Relaxed structures: YScTa2O8

Biaxial strain was applied to YScTa2O8 in the (001) plane. Positive strain is tensile. Indices refer to the conventional cell of the ordered crystal (C2). The atoms and the rest of the lattice relaxed, so that the only stress is the imposed one.

YScTa2O8 (C2), +0.5% biaxial strain in the (001) plane, relaxed in PBE (Quantum ESPRESSO):
{"group": "C2", "cell": {"a": 6.927, "b": 10.942, "c": 5.024, "beta": 131.01}, "sites": [["O", "4c", 0.1561, 0.7874, 0.9036], ["O", "4c", 0.1729, 0.2069, 0.4209], ["O", "4c", 0.2428, 0.9688, 0.4711], ["O", "4c", 0.2477, 0.0345, 0.9825], ["Sc", "2b", 0, 0.6371, 0.5], ["Ta", "2a", 0, 0.8984, 0], ["Ta", "2b", 0, 0.1012, 0.5], ["Y", "2a", 0, 0.368, 0]]}

YScTa2O8 (C2), +1% biaxial strain in the (001) plane, relaxed in PBE (Quantum ESPRESSO):
{"group": "C2", "cell": {"a": 6.962, "b": 10.996, "c": 5.02, "beta": 131.27}, "sites": [["O", "4c", 0.1573, 0.7881, 0.9052], ["O", "4c", 0.1736, 0.2061, 0.4217], ["O", "4c", 0.2414, 0.9685, 0.4712], ["O", "4c", 0.2485, 0.035, 0.984], ["Sc", "2b", 0, 0.6375, 0.5], ["Ta", "2a", 0, 0.8978, 0], ["Ta", "2b", 0, 0.1015, 0.5], ["Y", "2a", 0, 0.3679, 0]]}

YScTa2O8 (C2), +1.5% biaxial strain in the (001) plane, relaxed in PBE (Quantum ESPRESSO):
{"group": "C2", "cell": {"a": 6.996, "b": 11.051, "c": 5.017, "beta": 131.51}, "sites": [["O", "4c", 0.1586, 0.7887, 0.9068], ["O", "4c", 0.1741, 0.2053, 0.4224], ["O", "4c", 0.2397, 0.9681, 0.4714], ["O", "4c", 0.2494, 0.0355, 0.9858], ["Sc", "2b", 0, 0.6381, 0.5], ["Ta", "2a", 0, 0.8971, 0], ["Ta", "2b", 0, 0.1018, 0.5], ["Y", "2a", 0, 0.3678, 0]]}

YScTa2O8 (C2), +1.5% biaxial strain in the (001) plane, other dimensions held, relaxed in PBE (Quantum ESPRESSO):
{"group": "C2", "cell": {"a": 6.996, "b": 11.051, "c": 5.059, "beta": 131.18}, "sites": [["O", "4c", 0.1563, 0.7892, 0.9042], ["O", "4c", 0.1726, 0.2049, 0.4209], ["O", "4c", 0.241, 0.9677, 0.47], ["O", "4c", 0.2478, 0.0354, 0.9821], ["Sc", "2b", 0, 0.6382, 0.5], ["Ta", "2a", 0, 0.8983, 0], ["Ta", "2b", 0, 0.1008, 0.5], ["Y", "2a", 0, 0.3682, 0]]}
